NiPtBi2O8 (P2/m)

The starting structure is a calculated one from the Alexandria database (agm004899090).

Method
Structure relaxed by PBEsol in the program VASP. Also run on that structure: r2SCAN (VASP). Relaxed separately: the machine-learned potential PET-OMat-S.

Computing times, on virtual CPUs of a shared Intel Xeon server
Method | k-points | One run
PBEsol (VASP) | 7×5×7 | not given
r2SCAN (VASP) | 7×5×7 | not given
HSE06 (VASP) | 4×3×4 | not given
PET-OMat-S | n/a | under 1 s on 1 CPU
PBEsol+DMFT (w2dynamics) | 8×8×6 | 11 min on 8 CPUs
One run is the wall time to compute the 12-atom cell from scratch, at fixed geometry with those k-points, plus any analysis of its bands, orbitals and charges, which differs between methods. DMFT's k-points and times are for primitive cells, which can have fewer atoms, and one run covers its bands and all the iterations of its loop.

The density of states is a broadened average over interpolated bands, and can be 20% or more from the value at the Fermi level itself. The spins were started parallel, and another order may lie lower. A review of the runs doubts the density of states, as the average over energy may be far from the value at the Fermi level itself, and can even change the other way.

Structure
The crystal is monoclinic (P2/m). Its primitive cell in extended XYZ format, in Å:
12
Lattice="4.6569 0 0.0462 0 6.6173 0 0.0117 0 4.7176" pbc="T T T"
O 1.108 0 3.788
O 3.561 0 0.976
O 1.098 3.309 3.9
O 3.57 3.309 0.864
O 1.403 1.658 1.661
O 3.265 4.96 3.103
O 3.265 1.658 3.103
O 1.403 4.96 1.661
Ni 2.334 0 2.382
Pt 2.334 3.309 2.382
Bi 0 1.62 0
Bi 0 4.997 0

Stability
At 0 K, PET-OMat-S finds no imaginary vibration in a supercell of 48 atoms.

Properties
Property | Method and value
Formation energy (eV/atom) | PBEsol gives −0.811
Spin moment per atom (μB) | PBEsol gives 0.11, r2SCAN gives 0.14
Volume per atom (Å³) | PBEsol gives 12.11, PET-OMat-S gives 12.76
Bulk modulus (GPa) | PET-OMat-S gives 138
Density of states within 0.4 eV of E_F (states/eV per atom) | PBEsol gives 0.37, r2SCAN gives 0.21

It has no band gap in PBEsol, and the states at the Fermi level are mainly O p and Ni d. Dynamical mean-field theory (PBEsol+DMFT in w2dynamics; U = 8.9 eV and J = 0.93 eV on Ni d; a static U of 8 eV on O p) describes the paramagnet at 600 K. Such results depend on U and J, and some true Mott insulators stay metals. The paramagnet is a bad metal, in which d electrons of Ni scatter too strongly to form quasiparticles, so it has no mass enhancement. It has unscreened d moments of up to 1.5 μB.